Tetragonal CaY5Ru4 from first principles

The starting structure is a calculated one from the Alexandria database (agm006033621).

How was it computed?
Our DFT code relaxed the cell in r2SCAN, with our DFT code's soft PAW datasets, plane waves to 500 eV, Gaussian smearing of 0.1 eV. That geometry also served for the hybrid HSE06 (our DFT code). A copy was also relaxed with PBEsol (our DFT code) and the machine-learned potential MACE-MPA-0.

Computing times, on virtual CPUs of a shared AMD EPYC server
Method | k-points | One run
r2SCAN (our DFT code) | 9×9×2 | 74 s on 1 CPU
r2SCAN (VASP) | 9×9×2 | not given
PBEsol (our DFT code) | 9×9×2 | 38 s on 1 CPU
r2SCAN (our DFT code, second run) | 9×9×2 | 56 s on 1 CPU
rMS-RPBEl (VASP) | 9×9×2 | not given
HSE06 (our DFT code) | 9×9×2 | 68 s on 6 CPUs
MACE-MPA-0 | n/a | under 1 s on 1 CPU
One run is the wall time to compute the 10-atom cell from scratch, at fixed geometry with those k-points, plus any analysis of its bands, orbitals and charges, which differs between methods.

HSE06 tends to make a metal's bands too wide and its moments too large, so a GGA is often nearer to measurement. The density of states is a broadened average over interpolated bands, and can be 20% or more from the value at the Fermi level itself.

What does the calculation predict?
Property | r2SCAN | HSE06 | PBEsol | MACE-MPA-0
Formation energy (eV/atom) | −0.287 | n/a | −0.217 | −0.257
Volume per atom (Å³) | 22.99 | n/a | 22.10 | 23.42
Bulk modulus (GPa) | n/a | n/a | 73 | 67
Density of states at E_F (states/eV per atom) | 0.58 | 0.49 | 0.62 | n/a
Shear modulus (GPa) | n/a | n/a | 34 | 36
Debye temperature from elasticity (K) | n/a | n/a | 267 | 276
Highest phonon at Γ (cm⁻¹) | n/a | n/a | 223 | 180

It has no band gap in r2SCAN, and the states at the Fermi level are mainly Y d and Ru d. It has none in HSE06 either.

What is known of its stability?
At 0 K, PBEsol finds no imaginary vibration at the zone centre.

Where are the atoms?
The crystal is tetragonal, P4/mmm (No. 123), with a = 3.424 Å, c = 19.606 Å. Its sites are Ca 1a (0, 0, 0); Y 1d (1/2, 1/2, 1/2), 2h (1/2, 1/2, 0.1596), 2h (1/2, 1/2, 0.3283); Ru 2g (0, 0, 0.2379), 2g (0, 0, 0.4138).